Relaxed structures: TaSe2

Hydrostatic pressure was applied to TaSe2. The atoms and the lattice relaxed at each pressure.

TaSe2 (R3m), relaxed in rVV10 (our DFT code):
{"group": "R3m", "cell": {"a": 3.497, "c": 19.438}, "sites": [["Se", "3a", 0, 0, 0.2463], ["Se", "3a", 0, 0, 0.4205], ["Ta", "3a", 0, 0, 0]]}

TaSe2 (R3m), relaxed in LDA (VASP):
{"group": "R3m", "cell": {"a": 3.398, "c": 18.682}, "sites": [["Se", "3a", 0, 0, 0.2443], ["Se", "3a", 0, 0, 0.4226], ["Ta", "3a", 0, 0, 0.9999]]}

TaSe2 (R3m), relaxed in HSE06+D3(BJ) (our DFT code):
{"group": "R3m", "cell": {"a": 3.392, "c": 18.456}, "sites": [["Se", "3a", 0, 0, 0.5765], ["Se", "3a", 0, 0, 0.7566], ["Ta", "3a", 0, 0, 0.0001]]}

TaSe2 (R3m), relaxed in rev-vdW-DF2 (CP2K):
{"group": "R3m", "cell": {"a": 3.452, "c": 19.396}, "sites": [["Se", "3a", 0, 0, 0.2466], ["Se", "3a", 0, 0, 0.4202], ["Ta", "3a", 0, 0, 0]]}

TaSe2 (R3m), at 2 GPa, relaxed in r2SCAN+D3(BJ) (our DFT code):
{"group": "R3m", "cell": {"a": 3.423, "c": 18.767}, "sites": [["Se", "3a", 0, 0, 0.5781], ["Se", "3a", 0, 0, 0.7551], ["Ta", "3a", 0, 0, 0.0001]]}

TaSe2 (R3m), at 2 GPa, relaxed in rVV10 (our DFT code):
{"group": "R3m", "cell": {"a": 3.47, "c": 18.932}, "sites": [["Se", "3a", 0, 0, 0.244], ["Se", "3a", 0, 0, 0.4229], ["Ta", "3a", 0, 0, 0.9999]]}

TaSe2 (R3m), at 2 GPa, relaxed in LDA (VASP):
{"group": "R3m", "cell": {"a": 3.374, "c": 18.251}, "sites": [["Se", "3a", 0, 0, 0.242], ["Se", "3a", 0, 0, 0.4249], ["Ta", "3a", 0, 0, 0.9999]]}

TaSe2 (R3m), at 2 GPa, relaxed in HSE06+D3(BJ) (our DFT code):
{"group": "R3m", "cell": {"a": 3.37, "c": 18.116}, "sites": [["Se", "3a", 0, 0, 0.2416], ["Se", "3a", 0, 0, 0.4252], ["Ta", "3a", 0, 0, 0.9999]]}

TaSe2 (R3m), at 2 GPa, relaxed in rev-vdW-DF2 (CP2K):
{"group": "R3m", "cell": {"a": 3.427, "c": 18.818}, "sites": [["Se", "3a", 0, 0, 0.2439], ["Se", "3a", 0, 0, 0.423], ["Ta", "3a", 0, 0, 0.9999]]}

TaSe2 (R3m), at 4 GPa, relaxed in r2SCAN+D3(BJ) (our DFT code):
{"group": "R3m", "cell": {"a": 3.401, "c": 18.41}, "sites": [["Se", "3a", 0, 0, 0.5763], ["Se", "3a", 0, 0, 0.7568], ["Ta", "3a", 0, 0, 0.0001]]}

TaSe2 (R3m), at 4 GPa, relaxed in rVV10 (our DFT code):
{"group": "R3m", "cell": {"a": 3.446, "c": 18.598}, "sites": [["Se", "3a", 0, 0, 0.2423], ["Se", "3a", 0, 0, 0.4246], ["Ta", "3a", 0, 0, 0.9999]]}

TaSe2 (R3m), at 4 GPa, relaxed in LDA (VASP):
{"group": "R3m", "cell": {"a": 3.352, "c": 17.983}, "sites": [["Se", "3a", 0, 0, 0.5736], ["Se", "3a", 0, 0, 0.7595], ["Ta", "3a", 0, 0, 0.0001]]}

TaSe2 (R3m), at 4 GPa, relaxed in HSE06+D3(BJ) (our DFT code):
{"group": "R3m", "cell": {"a": 3.349, "c": 17.869}, "sites": [["Se", "3a", 0, 0, 0.5734], ["Se", "3a", 0, 0, 0.7596], ["Ta", "3a", 0, 0, 0.0001]]}

TaSe2 (R3m), at 4 GPa, relaxed in rev-vdW-DF2 (CP2K):
{"group": "R3m", "cell": {"a": 3.404, "c": 18.454}, "sites": [["Se", "3a", 0, 0, 0.2421], ["Se", "3a", 0, 0, 0.4248], ["Ta", "3a", 0, 0, 0.9999]]}

TaSe2 (R3m), at 6 GPa, relaxed in r2SCAN+D3(BJ) (our DFT code):
{"group": "R3m", "cell": {"a": 3.382, "c": 18.146}, "sites": [["Se", "3a", 0, 0, 0.2419], ["Se", "3a", 0, 0, 0.425], ["Ta", "3a", 0, 0, 0.9999]]}

TaSe2 (R3m), at 6 GPa, relaxed in rVV10 (our DFT code):
{"group": "R3m", "cell": {"a": 3.424, "c": 18.354}, "sites": [["Se", "3a", 0, 0, 0.5742], ["Se", "3a", 0, 0, 0.7589], ["Ta", "3a", 0, 0, 0.0001]]}

TaSe2 (R3m), at 6 GPa, relaxed in LDA (VASP):
{"group": "R3m", "cell": {"a": 3.332, "c": 17.784}, "sites": [["Se", "3a", 0, 0, 0.2394], ["Se", "3a", 0, 0, 0.4276], ["Ta", "3a", 0, 0, 0.9999]]}

TaSe2 (R3m), at 6 GPa, relaxed in HSE06+D3(BJ) (our DFT code):
{"group": "R3m", "cell": {"a": 3.33, "c": 17.678}, "sites": [["Se", "3a", 0, 0, 0.2393], ["Se", "3a", 0, 0, 0.4276], ["Ta", "3a", 0, 0, 0.9999]]}

TaSe2 (R3m), at 6 GPa, relaxed in rev-vdW-DF2 (CP2K):
{"group": "R3m", "cell": {"a": 3.382, "c": 18.198}, "sites": [["Se", "3a", 0, 0, 0.5739], ["Se", "3a", 0, 0, 0.7592], ["Ta", "3a", 0, 0, 0.0001]]}

TaSe2 (R3m), at 8 GPa, relaxed in r2SCAN+D3(BJ) (our DFT code):
{"group": "R3m", "cell": {"a": 3.363, "c": 17.941}, "sites": [["Se", "3a", 0, 0, 0.5739], ["Se", "3a", 0, 0, 0.7592], ["Ta", "3a", 0, 0, 0.0001]]}

TaSe2 (R3m), at 8 GPa, relaxed in rVV10 (our DFT code):
{"group": "R3m", "cell": {"a": 3.403, "c": 18.161}, "sites": [["Se", "3a", 0, 0, 0.2401], ["Se", "3a", 0, 0, 0.4269], ["Ta", "3a", 0, 0, 0.9999]]}

TaSe2 (R3m), at 8 GPa, relaxed in LDA (VASP):
{"group": "R3m", "cell": {"a": 3.313, "c": 17.629}, "sites": [["Se", "3a", 0, 0, 0.2384], ["Se", "3a", 0, 0, 0.4285], ["Ta", "3a", 0, 0, 0.9998]]}

TaSe2 (R3m), at 8 GPa, relaxed in HSE06+D3(BJ) (our DFT code):
{"group": "R3m", "cell": {"a": 3.312, "c": 17.531}, "sites": [["Se", "3a", 0, 0, 0.2385], ["Se", "3a", 0, 0, 0.4285], ["Ta", "3a", 0, 0, 0.9998]]}

TaSe2 (R3m), at 8 GPa, relaxed in rev-vdW-DF2 (CP2K):
{"group": "R3m", "cell": {"a": 3.362, "c": 18.004}, "sites": [["Se", "3a", 0, 0, 0.2397], ["Se", "3a", 0, 0, 0.4272], ["Ta", "3a", 0, 0, 0.9999]]}
